Monoclinic Cr3SnO8 from first principles

Cr3SnO8 was modelled from V3SnO8 (P2) by replacing V by Cr.

Method
We optimised the atoms and lattice with plane-wave r2SCAN in VASP, keeping the symmetry. For comparison we relaxed it with PBEsol (VASP) and the machine-learned potential PET-OMat-S.

Computing times, on virtual CPUs of a shared Intel Xeon server
Method | k-points | One run
r2SCAN (VASP) | 8×6×7 | 4.2 min on 16 CPUs
PBEsol (VASP) | 8×6×7 | 3.6 min on 8 CPUs
HSE06 (VASP) | 4×4×4 | 43 min on 16 CPUs
PET-OMat-S | n/a | under 1 s on 1 CPU
One run is the wall time to compute the 12-atom cell from scratch, at fixed geometry with those k-points, plus any analysis of its bands, orbitals and charges, which differs between methods.

r2SCAN often misses the gap of magnetic compounds like this one. Optical values are for the mean permittivity over polarisations, from direct transitions, broadened by 0.1 eV or more, and lack excitons, local fields and phonons. They have a k-mesh of their own (12×8×10), which can leave them a few per cent off. Where d or f shells are partly filled, semilocal DFT can put their empty levels several eV too low, or make an insulator a metal, and the spectrum is then far off. Bulk Cr3SnO8 was computed with parallel spins. At its relaxed geometry under PBEsol, one antiparallel start ends about 105 meV per magnetic atom higher, and no other order was tried.

Structure
The crystal is monoclinic (P2). Its primitive cell in fractional coordinates:
a, b, c = 4.403, 5.489, 4.988 Å; α, β, γ = 90°, 91.13°, 90°
O 0.2349 0.2948 0.8296
O 0.7651 0.2948 0.1704
O 0.2392 0.0501 0.3512
O 0.7608 0.0501 0.6488
O 0.2658 0.5466 0.3314
O 0.7342 0.5466 0.6686
O 0.283 0.7694 0.8236
O 0.717 0.7694 0.1764
Cr 0 0.3219 0.5
Cr 0.5 0.5113 0
Cr 0.5 0.8056 0.5
Sn 0 0.0044 0

Properties
Property | r2SCAN | PBEsol | PET-OMat-S
Formation energy (eV/atom) | −2.004 | −1.857 | n/a
Spin moment per atom (μB) | 0.50 | 0.50 | n/a
Volume per atom (Å³) | 10.04 | 9.89 | 10.56
Reflectance at 589 nm (%) | 16.4 | 25.6 | n/a

It has no band gap in r2SCAN, and the states at the Fermi level are mainly Cr d and O p. PBEsol+DMFT in the program w2dynamics has no result, as it moved more charge than its fixed density allows.

Stability
At 0 K, PET-OMat-S finds no imaginary vibration in a supercell of 48 atoms.